Relaxed structures: BaO

Films of BaO with (110) faces were cut to different thicknesses. Each has the bulk's composition, and bare surfaces. The in-plane lattice was held at the bulk's, and all atoms relaxed.

The (110) surface of BaO (Fm-3m), 6.0 Å film, relaxed in PBE (VASP):
6
Lattice="3.9702 0 0 0 5.6147 0 0 0 16.9702" pbc="T T F"
Ba 1.985 2.807 6.602
O 1.985 0 6.705
Ba 0 0 8.485
O 0 2.807 8.485
O 1.985 0 10.265
Ba 1.985 2.807 10.368

The (110) surface of BaO (Fm-3m), 7.9 Å film, relaxed in PBE (VASP):
8
Lattice="3.9702 0 0 0 5.6147 0 0 0 18.9552" pbc="T T F"
Ba 1.985 2.807 6.508
O 1.985 0 6.849
O 0 2.807 8.07
Ba 0 0 8.388
Ba 1.985 2.807 10.567
O 1.985 0 10.886
O 0 2.807 12.106
Ba 0 0 12.447

The (110) surface of BaO (Fm-3m), 9.9 Å film, relaxed in PBE (VASP):
10
Lattice="3.9702 0 0 0 5.6147 0 0 0 20.9403" pbc="T T F"
Ba 1.985 2.807 6.585
O 1.985 0 6.762
O 0 2.807 8.311
Ba 0 0 8.413
O 1.985 0 10.47
Ba 1.985 2.807 10.47
Ba 0 0 12.527
O 0 2.807 12.629
O 1.985 0 14.178
Ba 1.985 2.807 14.355

The (110) surface of BaO (Fm-3m), 11.9 Å film, relaxed in PBE (VASP):
12
Lattice="3.9702 0 0 0 5.6147 0 0 0 22.9254" pbc="T T F"
Ba 1.985 2.807 6.507
O 1.985 0 6.807
O 0 2.807 8.112
Ba 0 0 8.379
Ba 1.985 2.807 10.489
O 1.985 0 10.728
O 0 2.807 12.198
Ba 0 0 12.436
Ba 1.985 2.807 14.546
O 1.985 0 14.813
O 0 2.807 16.118
Ba 0 0 16.419
